Orthorhombic Hg7S3Te4 from first principles

This crystal was built from Zn7S3Te4 (Imm2; itself made from ZnTe by substitution) by replacing Zn by Hg.

How was it computed?
r2SCAN: meta-GGA DFT (our DFT code), gave the structure
PBEsol: plane-wave DFT (our DFT code), relaxed for itself
MACE-MPA-0: machine-learned potential, relaxed for itself

Computing times, on virtual CPUs of a shared AMD EPYC server
Method | k-points | One run
r2SCAN (our DFT code) | 7×7×7 | 6.8 min on 2 CPUs
PBEsol (our DFT code) | 7×7×7 | 4.9 min on 2 CPUs
TASK (VASP) | 7×7×7 | not given
r2SCAN+rVV10 (our DFT code) | 7×7×7 | 2.2 min on 4 CPUs
HISS (our DFT code) | 4×4×4 | 95 s on 8 CPUs
HSE06 (our DFT code) | 4×4×4 | 87 s on 8 CPUs
MACE-MPA-0 | n/a | under 1 s on 1 CPU
One run is the wall time to compute the 14-atom cell from scratch, at fixed geometry with those k-points, plus any analysis of its bands, orbitals and charges, which differs between methods.

The formation energy's elemental references include the S8 molecule.

What does the calculation predict?
Property | Method and value
Formation energy (eV/atom) | r2SCAN gives −0.186, PBEsol gives −0.146, MACE-MPA-0 gives −0.142
Volume per atom (Å³) | r2SCAN gives 31.07, PBEsol gives 30.22, MACE-MPA-0 gives 32.62
Bulk modulus (GPa) | PBEsol gives 47, MACE-MPA-0 gives 36
Shear modulus (GPa) | PBEsol gives 15, MACE-MPA-0 gives 14
Debye temperature from elasticity (K) | PBEsol gives 146, MACE-MPA-0 gives 142
Highest TO phonon at Γ (cm⁻¹) | r2SCAN gives 255, PBEsol gives 257, MACE-MPA-0 gives 232

It has no band gap in r2SCAN. The force field Stillinger-Weber disagrees on the highest TO phonon at Γ, giving 335 cm⁻¹.

What is known of its stability?
At 0 K, r2SCAN finds no imaginary vibration at the zone centre.

Where are the atoms?
The crystal is orthorhombic, Imm2 (No. 44), with a = 4.448 Å, b = 31.243 Å, c = 6.260 Å. Its sites are S 4d (0, 0.4384, 0.750), 2a (0, 0, 0.744); Hg 4d (0, 0.2148, 0.527), 4d (0, 0.3705, 0.523), 4d (0, 0.0642, 0.471), 2b (0, 1/2, 0.461); Te 4d (0, 0.2915, 0.753), 4d (0, 0.1354, 0.749).